Relaxed structures: NaNbSe2

In NaNbSe2, every Se atom was replaced by O or S. Each began in the structure of NaNbSe2, and the atoms and the lattice relaxed within its symmetry.

NaNbSe2 (P63/mmc), relaxed in PBE (VASP):
{"group": "P6_3/mmc", "cell": {"a": 3.573, "c": 15.024}, "sites": [["Na", "2a", 0, 0, 0], ["Nb", "2b", 0, 0, 0.25], ["Se", "4f", "1/3", "2/3", 0.1405]]}

NaNbO2 (P63/mmc), relaxed in PBE (VASP):
{"group": "P6_3/mmc", "cell": {"a": 2.961, "c": 11.974}, "sites": [["Na", "2a", 0, 0, 0], ["Nb", "2b", 0, 0, 0.25], ["O", "4f", "1/3", "2/3", 0.1397]]}

NaNbS2 (P63/mmc), held on the lattice of NaNbSe2, relaxed in PBE (VASP):
{"group": "P6_3/mmc", "cell": {"a": 3.573, "c": 15.024}, "sites": [["Na", "2a", 0, 0, 0], ["Nb", "2b", 0, 0, 0.25], ["S", "4f", "1/3", "2/3", 0.1476]]}
